Monoclinic Pt6Cu3AlIn2 from first principles

This crystal was derived from Ni2CuAl (P4/mmm) by replacing Ni by Ag, then replacing 66.7% of the Al by In in an ordered pattern, then replacing Ag by Pt.

The DFT code relaxed the cell in PBEsol, with the DFT code's soft PAW datasets, plane waves to 420 eV, Gaussian smearing of 0.1 eV. That geometry also served for the hybrid HSE06. A copy was also relaxed with the machine-learned potential PET-OMat-S and r2SCAN.

Computing times, on virtual CPUs of a shared AMD EPYC server
Method | k-points | One run
PBEsol | 6×6×4 | 62 s on 1 CPU
r2SCAN | 6×6×4 | 72 s on 1 CPU
HSE06 | 6×6×4 | 1.9 min on 6 CPUs
PET-OMat-S | n/a | under 1 s on 1 CPU
One run is the wall time to compute the 12-atom cell from scratch, at fixed geometry with those k-points, plus any analysis of its bands, orbitals and charges, which differs between methods.

HSE06 tends to make a metal's bands too wide and its moments too large, so a GGA is often nearer to measurement. The density of states is a broadened average over interpolated bands, and can be 20% or more from the value at the Fermi level itself.

Monoclinic, C2/m (No. 12), with a = 9.292 Å, b = 5.646 Å, c = 6.731 Å, β = 94.5°
In 4i (0.671, 0, 0.157)
Al 2c (0, 0, 1/2)
Pt 4f (1/4, 1/4, 1/2), 8j (0.425, 0.254, 0.180)
Cu 4i (0.169, 0, 0.170), 2d (0, 1/2, 1/2)

At 0 K, PBEsol finds no imaginary vibration at the zone centre.

Formation energy (eV/atom): PBEsol gives −0.472, PET-OMat-S gives −0.466, r2SCAN gives −0.525
Volume per atom (Å³): PBEsol gives 14.67, PET-OMat-S gives 15.27, r2SCAN gives 14.88
Bulk modulus (GPa): PBEsol gives 204, PET-OMat-S gives 173, r2SCAN gives 197
Density of states within 0.4 eV of E_F (states/eV per atom): PBEsol gives 0.25, HSE06 gives 0.21, r2SCAN gives 0.24
Shear modulus (GPa): PBEsol gives 71, PET-OMat-S gives 62, r2SCAN gives 67
Debye temperature from elasticity (K): PBEsol gives 294, PET-OMat-S gives 277, r2SCAN gives 287

It has no band gap in PBEsol. It has none in HSE06 either.